TiV2TaC4 (Pmm2)

The starting structure is that of TaC (Fm-3m), with 1/2 of the Ta replaced by V and 1/4 of the Ta replaced by Ti in one ordered arrangement.

Our DFT code relaxed the cell in r2SCAN, with our DFT code's soft PAW datasets, plane waves to 500 eV, Gaussian smearing of 0.1 eV. A copy was also relaxed with the hybrid HSE06 (our DFT code), PBEsol (our DFT code) and the machine-learned potential PET-OMAD-S.

Computing times, on virtual CPUs of a shared AMD EPYC server
Method | k-points | One run
r2SCAN (our DFT code) | 13×9×7 | 82 s on 1 CPU
r2SCAN (VASP) | 13×9×7 | not given
PBEsol (our DFT code) | 13×9×7 | 52 s on 1 CPU
r2SCAN (our DFT code, second run) | 13×9×7 | 54 s on 1 CPU
HSE06 (our DFT code) | 11×7×6 | 90 s on 4 CPUs
PET-OMAD-S | n/a | under 1 s on 1 CPU
One run is the wall time to compute the 8-atom cell from scratch, at fixed geometry with those k-points, plus any analysis of its bands, orbitals and charges, which differs between methods.

The formation energy's elemental references include diamond-cubic C. HSE06 tends to make a metal's bands too wide and its moments too large, so a GGA is often nearer to measurement. The density of states is a broadened average over interpolated bands, and can be 20% or more from the value at the Fermi level itself.

Orthorhombic, Pmm2 (No. 25), with a = 3.026 Å, b = 4.288 Å, c = 6.051 Å
C 1b (0, 1/2, 0.497), 1c (1/2, 0, 0.757), 1b (0, 1/2, 0.005), 1c (1/2, 0, 0.240)
Ti 1d (1/2, 1/2, 0.759)
V 1a (0, 0, 0.004), 1d (1/2, 1/2, 0.242)
Ta 1a (0, 0, 0.496)

Formation energy (eV/atom): r2SCAN gives −0.738, HSE06 gives −0.709, PBEsol gives −0.662, PET-OMAD-S gives −0.674
Volume per atom (Å³): r2SCAN gives 9.81, HSE06 gives 9.63, PBEsol gives 9.62, PET-OMAD-S gives 9.62
Bulk modulus (GPa): PBEsol gives 312, PET-OMAD-S gives 281
Density of states at E_F (states/eV per atom): r2SCAN gives 0.41, HSE06 gives 0.29, PBEsol gives 0.42
Shear modulus (GPa): PBEsol gives 219, PET-OMAD-S gives 167
Debye temperature from elasticity (K): PBEsol gives 801, PET-OMAD-S gives 702

It has no band gap in r2SCAN, and the states at the Fermi level are mainly V d. It has none in HSE06 either.

At 0 K, PET-OMAD-S finds no imaginary vibration in a supercell of 32 atoms.